Ti2N2O (Cc)

The starting structure is that of Zr2N2O (Cc), with Zr replaced by Ti.

How was it computed?
Structure relaxed by PBE in the program Quantum ESPRESSO. Also run on that structure: PBE+U (VASP; U = 3 eV on Ti d). Relaxed separately: the machine-learned potential MACE-MPA-0.

Computing times, on virtual CPUs of a shared server
Method | k-points | One run
PBE (Quantum ESPRESSO) | 6×6×5 | 2.2 min on 4 CPUs
PBE+U (VASP) | 6×6×5 | not given
MACE-MPA-0 | n/a | under 1 s on 1 CPU
One run is the wall time to compute the 10-atom cell from scratch, at fixed geometry with those k-points, plus any analysis of its bands, orbitals and charges, which differs between methods.

In PBE+U, the valence edge lies off the points of symmetry and was only roughly located, which at times puts the hole mass 10% or more off.

What does the calculation predict?
Band gap (eV): PBE gives 1.47, PBE+U gives 1.75
Formation energy (eV/atom): PBE gives −1.833, MACE-MPA-0 gives −1.919
Volume per atom (Å³): PBE gives 10.64, MACE-MPA-0 gives 10.66
Bulk modulus (GPa): PBE gives 211, MACE-MPA-0 gives 201
Harmonic-mean hole mass (m_e): PBE+U gives 1.31
Shear modulus (GPa): PBE gives 93, MACE-MPA-0 gives 91
Debye temperature from elasticity (K): PBE gives 697, MACE-MPA-0 gives 690
Highest TO phonon at Γ (cm⁻¹): PBE gives 805, MACE-MPA-0 gives 743

In PBE the gap is nearly direct; the valence edge is mainly N p; the conduction edge is mainly Ti d.

What is known of its stability?
At 0 K, PBE finds no imaginary vibration at the zone centre.

Where are the atoms?
The crystal is monoclinic (Cc). Its primitive cell in extended XYZ format, in Å:
10
Lattice="4.3875 -2.5822 0.0089 4.3875 2.5822 0.0089 -2.9922 0 4.6885" pbc="T T T"
N 3.666 -2.306 1.273
N 2.17 2.306 3.617
N 0.858 -0.498 3.515
N 2.354 0.498 1.171
O 3.604 -0.473 3.46
O 5.101 0.473 1.116
Ti 3.483 1.405 2.659
Ti 4.979 -1.405 0.315
Ti 0.601 1.207 4.375
Ti 2.097 -1.207 2.031

Ti has 4 N at 1.86 to 2.29 and 2 O at 1.89 to 2.42 Å.